Relaxed structures: Ag2HgSiS3Te

Biaxial strain was applied to Ag2HgSiS3Te in the (010) plane. Positive strain is tensile. Indices refer to the conventional cell of the ordered crystal (Cm). The atoms and the rest of the lattice relaxed, so that the only stress is the imposed one.

Ag2HgSiS3Te (Cm), -2% biaxial strain in the (010) plane, relaxed in HSE06 (VASP):
{"group": "Cm", "cell": {"a": 8.08, "b": 8.225, "c": 7.005, "beta": 123.77}, "sites": [["Ag", "4b", 0.4961, 0.2827, 0.0092], ["Hg", "2a", 0.012, 0.5, 0.5082], ["S", "2a", 0.139, 0, 0.32], ["S", "4b", 0.1278, 0.214, 0.7523], ["Si", "2a", 0.045, 0, 0.55], ["Te", "2a", 0.1753, 0.5, 0.2598]]}

Ag2HgSiS3Te (Cm), -2% biaxial strain in the (010) plane, relaxed in PBEsol (VASP):
{"group": "Cm", "cell": {"a": 8.047, "b": 8.094, "c": 6.868, "beta": 124.37}, "sites": [["Ag", "4b", 0.4847, 0.2921, 0.0064], ["Hg", "2a", 0.0338, 0.5, 0.5213], ["S", "2a", 0.1508, 0, 0.3224], ["S", "4b", 0.1251, 0.2164, 0.76], ["Si", "2a", 0.0446, 0, 0.5445], ["Te", "2a", 0.1703, 0.5, 0.24]]}

Ag2HgSiS3Te (Cm), -2% biaxial strain in the (010) plane, relaxed in r2SCAN (VASP):
{"group": "Cm", "cell": {"a": 8.104, "b": 8.191, "c": 6.965, "beta": 124.2}, "sites": [["Ag", "4b", 0.4872, 0.2917, 0.0079], ["Hg", "2a", 0.0266, 0.5, 0.512], ["S", "2a", 0.1485, 0, 0.3267], ["S", "4b", 0.1246, 0.2138, 0.7558], ["Si", "2a", 0.046, 0, 0.5484], ["Te", "2a", 0.1744, 0.5, 0.2464]]}

Ag2HgSiS3Te (Cm), -1% biaxial strain in the (010) plane, relaxed in HSE06 (VASP):
{"group": "Cm", "cell": {"a": 8.163, "b": 8.124, "c": 7.077, "beta": 123.77}, "sites": [["Ag", "4b", 0.4951, 0.2829, 0.0058], ["Hg", "2a", 0.0111, 0.5, 0.5078], ["S", "2a", 0.139, 0, 0.3221], ["S", "4b", 0.1287, 0.2152, 0.7533], ["Si", "2a", 0.0446, 0, 0.5488], ["Te", "2a", 0.1768, 0.5, 0.264]]}

Ag2HgSiS3Te (Cm), -1% biaxial strain in the (010) plane, relaxed in PBEsol (VASP):
{"group": "Cm", "cell": {"a": 8.129, "b": 7.994, "c": 6.938, "beta": 124.37}, "sites": [["Ag", "4b", 0.4848, 0.2931, 0.0028], ["Hg", "2a", 0.0301, 0.5, 0.5183], ["S", "2a", 0.1493, 0, 0.324], ["S", "4b", 0.1272, 0.2175, 0.7619], ["Si", "2a", 0.044, 0, 0.5443], ["Te", "2a", 0.1718, 0.5, 0.245]]}

Ag2HgSiS3Te (Cm), -1% biaxial strain in the (010) plane, relaxed in r2SCAN (VASP):
{"group": "Cm", "cell": {"a": 8.187, "b": 8.085, "c": 7.037, "beta": 124.2}, "sites": [["Ag", "4b", 0.4865, 0.2931, 0.0043], ["Hg", "2a", 0.0249, 0.5, 0.5103], ["S", "2a", 0.148, 0, 0.329], ["S", "4b", 0.1259, 0.2152, 0.7573], ["Si", "2a", 0.0455, 0, 0.5477], ["Te", "2a", 0.176, 0.5, 0.2507]]}

Ag2HgSiS3Te (Cm), +1% biaxial strain in the (010) plane, relaxed in HSE06 (VASP):
{"group": "Cm", "cell": {"a": 8.328, "b": 7.95, "c": 7.22, "beta": 123.77}, "sites": [["Ag", "4b", 0.0062, 0.2178, 0.0003], ["Hg", "2a", 0.4906, 0, 0.4927], ["S", "2a", 0.3614, 0.5, 0.674], ["S", "4b", 0.37, 0.2829, 0.2451], ["Si", "2a", 0.4561, 0.5, 0.4534], ["Te", "2a", 0.3203, 0, 0.7282]]}

Ag2HgSiS3Te (Cm), +1% biaxial strain in the (010) plane, relaxed in PBEsol (VASP):
{"group": "Cm", "cell": {"a": 8.293, "b": 7.819, "c": 7.078, "beta": 124.37}, "sites": [["Ag", "4b", 0.0147, 0.2065, 0.0034], ["Hg", "2a", 0.4766, 0, 0.4868], ["S", "2a", 0.3542, 0.5, 0.6737], ["S", "4b", 0.3693, 0.2803, 0.2352], ["Si", "2a", 0.4568, 0.5, 0.4561], ["Te", "2a", 0.3253, 0, 0.7453]]}

Ag2HgSiS3Te (Cm), +1% biaxial strain in the (010) plane, relaxed in r2SCAN (VASP):
{"group": "Cm", "cell": {"a": 8.352, "b": 7.906, "c": 7.179, "beta": 124.2}, "sites": [["Ag", "4b", 0.014, 0.206, 0.0016], ["Hg", "2a", 0.4787, 0, 0.4929], ["S", "2a", 0.3541, 0.5, 0.6677], ["S", "4b", 0.3719, 0.2825, 0.2405], ["Si", "2a", 0.4552, 0.5, 0.4532], ["Te", "2a", 0.321, 0, 0.7411]]}

Ag2HgSiS3Te (Cm), +2% biaxial strain in the (010) plane, relaxed in HSE06 (VASP):
{"group": "Cm", "cell": {"a": 8.41, "b": 7.875, "c": 7.291, "beta": 123.77}, "sites": [["Ag", "4b", 0.0068, 0.2187, 0.0028], ["Hg", "2a", 0.4911, 0, 0.4928], ["S", "2a", 0.3617, 0.5, 0.6722], ["S", "4b", 0.3696, 0.2821, 0.2448], ["Si", "2a", 0.4564, 0.5, 0.4543], ["Te", "2a", 0.319, 0, 0.7247]]}

Ag2HgSiS3Te (Cm), +2% biaxial strain in the (010) plane, relaxed in PBEsol (VASP):
{"group": "Cm", "cell": {"a": 8.375, "b": 7.74, "c": 7.148, "beta": 124.37}, "sites": [["Ag", "4b", 0.0147, 0.2066, 0.0059], ["Hg", "2a", 0.4783, 0, 0.4883], ["S", "2a", 0.3555, 0.5, 0.6724], ["S", "4b", 0.3683, 0.2795, 0.2343], ["Si", "2a", 0.4571, 0.5, 0.4565], ["Te", "2a", 0.324, 0, 0.7414]]}

Ag2HgSiS3Te (Cm), +2% biaxial strain in the (010) plane, relaxed in r2SCAN (VASP):
{"group": "Cm", "cell": {"a": 8.435, "b": 7.827, "c": 7.25, "beta": 124.2}, "sites": [["Ag", "4b", 0.0143, 0.206, 0.004], ["Hg", "2a", 0.4792, 0, 0.4936], ["S", "2a", 0.3552, 0.5, 0.6662], ["S", "4b", 0.3713, 0.2815, 0.2399], ["Si", "2a", 0.4555, 0.5, 0.4539], ["Te", "2a", 0.3197, 0, 0.7377]]}

Ag2HgSiS3Te (Cm), +2% biaxial strain in the (010) plane, other dimensions held, relaxed in HSE06 (VASP):
{"group": "Cm", "cell": {"a": 8.41, "b": 8.028, "c": 7.291, "beta": 123.77}, "sites": [["Ag", "4b", 0.0033, 0.2231, 0.0006], ["Hg", "2a", 0.4962, 0, 0.4955], ["S", "2a", 0.3647, 0.5, 0.6748], ["S", "4b", 0.3692, 0.2837, 0.2465], ["Si", "2a", 0.4555, 0.5, 0.452], ["Te", "2a", 0.3195, 0, 0.7225]]}

Ag2HgSiS3Te (Cm), +2% biaxial strain in the (010) plane, other dimensions held, relaxed in PBEsol (VASP):
{"group": "Cm", "cell": {"a": 8.375, "b": 7.905, "c": 7.148, "beta": 124.37}, "sites": [["Ag", "4b", 0.0096, 0.2131, 0.0034], ["Hg", "2a", 0.4856, 0, 0.4891], ["S", "2a", 0.3611, 0.5, 0.6784], ["S", "4b", 0.3666, 0.2811, 0.2363], ["Si", "2a", 0.4567, 0.5, 0.4549], ["Te", "2a", 0.325, 0, 0.7373]]}

Ag2HgSiS3Te (Cm), +2% biaxial strain in the (010) plane, other dimensions held, relaxed in r2SCAN (VASP):
{"group": "Cm", "cell": {"a": 8.435, "b": 7.992, "c": 7.25, "beta": 124.2}, "sites": [["Ag", "4b", 0.0094, 0.212, 0.0017], ["Hg", "2a", 0.4869, 0, 0.4959], ["S", "2a", 0.3601, 0.5, 0.6711], ["S", "4b", 0.3698, 0.2834, 0.2416], ["Si", "2a", 0.4549, 0.5, 0.4517], ["Te", "2a", 0.3206, 0, 0.7339]]}
